Relaxed structures: SiC

In SiC, one Si atom in 18 was replaced by Ga, In or Sb. All runs used one cell of 36 atoms, in which the atoms and the lattice relaxed.

Ga substituting for Si in SiC (P63mc), 1 in 18, spin-polarized, relaxed in r2SCAN (VASP):
{"group": "R3m", "cell": {"a": 9.249, "c": 15.228}, "sites": [["C", "3a", 0, 0, 0.1526], ["C", "3a", 0, 0, 0.486], ["C", "3a", 0, 0, 0.8123], ["C", "9b", 0.0989, 0.5494, 0.6558], ["C", "9b", 0.1098, 0.5549, 0.3186], ["C", "9b", 0.1108, 0.5554, 0.9862], ["C", "18c", 0.0001, 0.3326, 0.8199], ["Ga", "3a", 0, 0, 0.9431], ["Si", "3a", 0, 0, 0.2777], ["Si", "3a", 0, 0, 0.6113], ["Si", "9b", 0.1094, 0.5547, 0.778], ["Si", "9b", 0.1107, 0.5554, 0.1113], ["Si", "9b", 0.1109, 0.2218, 0.7768], ["Si", "18c", 0.0002, 0.3342, 0.6112]]}

Ga substituting for Si in SiC (P63mc), 1 in 18, spin-polarized, relaxed in PBE (GPAW):
{"group": "R3m", "cell": {"a": 9.325, "c": 15.353}, "sites": [["C", "3a", 0, 0, 0.1525], ["C", "3a", 0, 0, 0.4861], ["C", "3a", 0, 0, 0.8111], ["C", "9b", 0.097, 0.5485, 0.6562], ["C", "9b", 0.1097, 0.5548, 0.3185], ["C", "9b", 0.1107, 0.5554, 0.9862], ["C", "18c", 0.0001, 0.3325, 0.82], ["Ga", "3a", 0, 0, 0.9431], ["Si", "3a", 0, 0, 0.2777], ["Si", "3a", 0, 0, 0.6113], ["Si", "9b", 0.1092, 0.5546, 0.7782], ["Si", "9b", 0.1107, 0.5554, 0.1113], ["Si", "9b", 0.111, 0.222, 0.7766], ["Si", "18c", 0.0007, 0.3334, 0.9445]]}

Sb substituting for Si in SiC (P63mc), 1 in 18, relaxed in r2SCAN (VASP):
{"group": "R3m", "cell": {"a": 9.327, "c": 15.229}, "sites": [["C", "3a", 0, 0, 0.1825], ["C", "3a", 0, 0, 0.5259], ["C", "3a", 0, 0, 0.8474], ["C", "9b", 0.2111, 0.4223, 0.0097], ["C", "9b", 0.2212, 0.4424, 0.3487], ["C", "9b", 0.2221, 0.1111, 0.014], ["C", "18c", 0.0003, 0.3323, 0.5133], ["Sb", "3a", 0, 0, 0.3884], ["Si", "3a", 0, 0, 0.0556], ["Si", "3a", 0, 0, 0.7222], ["Si", "9b", 0.2201, 0.4402, 0.8861], ["Si", "9b", 0.2202, 0.4404, 0.2247], ["Si", "9b", 0.222, 0.111, 0.8886], ["Si", "18c", 0.0041, 0.3339, 0.7221]]}

Sb substituting for Si in SiC (P63mc), 1 in 18, relaxed in PBE (GPAW):
{"group": "R3m", "cell": {"a": 9.394, "c": 15.334}, "sites": [["C", "3a", 0, 0, 0.1509], ["C", "3a", 0, 0, 0.4859], ["C", "3a", 0, 0, 0.8078], ["C", "9b", 0.0896, 0.5448, 0.6568], ["C", "9b", 0.1092, 0.5546, 0.318], ["C", "9b", 0.111, 0.222, 0.3193], ["C", "18c", 0.0013, 0.3343, 0.4866], ["Sb", "3a", 0, 0, 0.945], ["Si", "3a", 0, 0, 0.2777], ["Si", "3a", 0, 0, 0.6112], ["Si", "9b", 0.107, 0.5535, 0.442], ["Si", "9b", 0.1071, 0.5535, 0.7806], ["Si", "9b", 0.111, 0.222, 0.4448], ["Si", "18c", 0.0004, 0.3373, 0.9445]]}
